Magnetic moments of Pr2CoGa8 (P4/mmm)

The starting structure is that of Ce2PdIn8 (P4/mmm), with Ce replaced by Pr, Pd replaced by Co, and In replaced by Ga.

Method
VASP relaxed the atoms and the lattice in PBE, with PBE PAW potentials (Co, Ga_d, Pr_3), a 520 eV cutoff, Gaussian smearing of 0.1 eV and 6×6×2 k-points along the computed cell's own vectors. The spins are collinear and spin–orbit coupling is left out, so no moment has an orbital part. An atom's moment is the part within a sphere round it, so the atoms' moments needn't add up to the cell's.

Computing times, on virtual CPUs of a shared Intel Xeon server
Method | k-points | Work | Runs | Total CPU time
PBE (VASP) | 6×6×2 | 1 cell of 11 atoms, relaxed | 7 | 6 h
A total includes any relaxation, mostly from another method's geometry, and further runs for band edges, spin states, other properties or references, whose cells and meshes can differ.

The 4f electrons of Pr are frozen in the core, as in Pr³⁺, so no computed moment includes theirs. By Hund's rules the free ion has 3.2 μB, from spin and orbit together, and a crystal's field can lower that. The PBE formation energy is against the pure elements, each relaxed by the same method, and has no fitted corrections. In a test on known compounds, such values lay typically 0.05 eV per atom from measured enthalpies, and over 0.18 in one case of ten. It doesn't show whether the crystal is stable against other compounds.

Structure
The crystal is tetragonal, P4/mmm (No. 123), with a = 4.338 Å, c = 11.450 Å. These and the sites are of the conventional cell, and the computed one has 11 atoms.

Element | Site | Position | Spin moment in PBE, without the 4f electrons of Pr (μB)
Co | 1a | 0, 0, 0 | 0.00
Ga | 4i | 0, 1/2, 0.1115 | 0.00
Ga | 2h | 1/2, 1/2, 0.3049 | 0.00
Ga | 2e | 0, 1/2, 1/2 | 0.00
Pr | 2g | 0, 0, 0.3029 | 0.00

Results
Net spin moment of the 11-atom cell, without the 4f electrons of Pr: PBE gives 0.00 μB
Formation energy: PBE gives −0.456 eV/atom
Volume: PBE gives 19.59 Å³ per atom

In PBE the state given has no atom with a moment of 0.1 μB or more, and no gap or one of under 0.1 eV. Its spins started with sizes of 2.5 μB on Co. The crystal was first relaxed from a start with parallel spins, and two other patterns of signs were then tried at that geometry. Both ended with much the same moments as the first. An order that wasn't tried may lie lower. The relaxation kept the symmetry of the atoms and their starting spins. Any distortions of under 0.02 Å were then averaged out.